Relaxed structures: Ga5N2P2As

Films of Ga5N2P2As with (11-20) faces were cut to different thicknesses. Each has the bulk's composition, and bare surfaces. Indices refer to the conventional cell of the ordered crystal (R3m). The in-plane lattice was held at the bulk's, and all atoms relaxed.

The (11-20) surface of Ga5N2P2As (R3m), 3.6 Å film, relaxed in LDA:
20
Lattice="14.9789 0.0002 0 -0.8545 6.1372 0 0 0 14.7894" pbc="T T F"
As 9.831 0.364 5.986
P 6.29 3.559 6.078
P 0.171 5.104 6.166
Ga 8.236 4.425 7.006
Ga 11.847 1.042 7.129
N 3.713 1.244 7.119
N 12.524 2.765 7.082
Ga 14.307 3.245 7.214
Ga 2.166 5.669 7.168
Ga 5.493 1.734 7.262
Ga 5.066 4.802 7.528
Ga 14.734 0.177 7.576
Ga 2.593 2.601 7.624
Ga 11.42 4.111 7.66
N 3.286 4.313 7.673
N 12.096 5.834 7.707
Ga 8.664 1.356 7.782
P 0.597 2.035 8.625
P 6.719 0.491 8.711
As 9.404 3.433 8.801

The (11-20) surface of Ga5N2P2As (R3m), 5.4 Å film, relaxed in LDA:
30
Lattice="14.9789 0.0002 0 -0.8545 6.1372 0 0 0 16.5782" pbc="T T F"
As 9.882 0.452 6.011
P 5.868 4.018 6.13
P 0.019 5.301 6.159
Ga 8.114 4.45 6.581
Ga 5.387 1.865 6.723
Ga 14.321 3.198 6.722
N 3.626 1.315 6.799
N 12.552 2.66 6.797
Ga 12.099 0.837 6.91
Ga 2.206 5.669 6.925
P 6.7 0.734 8.289
Ga 9.038 0.973 8.289
P 0.596 2.051 8.289
Ga 2.872 2.379 8.289
As 9.382 3.345 8.289
Ga 11.799 3.712 8.289
N 3.093 4.459 8.289
Ga 5.06 4.675 8.289
N 12.112 5.768 8.289
Ga 14.083 5.964 8.289
Ga 12.099 0.837 9.668
Ga 2.206 5.669 9.654
N 3.626 1.315 9.779
N 12.551 2.66 9.781
Ga 5.387 1.865 9.855
Ga 14.321 3.198 9.856
Ga 8.115 4.45 9.998
P 5.869 4.018 10.448
P 0.019 5.301 10.419
As 9.882 0.452 10.568

The (11-20) surface of Ga5N2P2As (R3m), 7.2 Å film, relaxed in LDA:
40
Lattice="14.9789 0.0002 0 -0.8545 6.1372 0 0 0 18.367" pbc="T T F"
As 9.889 0.473 5.897
P 5.903 3.979 6.012
P 0.047 5.297 6.11
Ga 8.124 4.502 6.57
Ga 5.333 1.907 6.801
Ga 14.346 3.248 6.837
N 3.589 1.316 7.012
N 12.594 2.654 7
Ga 12.002 0.861 7.068
Ga 2.144 5.664 7.109
Ga 8.872 1.076 8.038
Ga 5.075 4.706 8.104
Ga 14.004 6.035 8.112
P 6.586 0.765 8.308
As 9.396 3.386 8.253
Ga 11.795 3.77 8.307
N 3.138 4.475 8.291
N 12.067 5.811 8.296
P 0.551 2.082 8.374
Ga 2.849 2.433 8.352
P 0.123 5.15 9.993
Ga 2.422 5.502 10.015
As 9.823 0.317 10.114
Ga 12.222 0.701 10.06
N 3.565 1.407 10.076
N 12.494 2.742 10.071
P 6.159 3.833 10.059
Ga 5.502 1.637 10.263
Ga 14.432 2.967 10.255
Ga 8.444 4.145 10.329
Ga 2.572 2.595 11.258
Ga 11.575 3.93 11.299
N 3.162 4.385 11.355
N 12.167 5.722 11.367
Ga 14.773 0.179 11.53
Ga 4.906 4.975 11.566
Ga 8.551 1.434 11.797
P 0.474 2.228 12.257
P 6.33 0.91 12.355
As 9.462 3.542 12.47
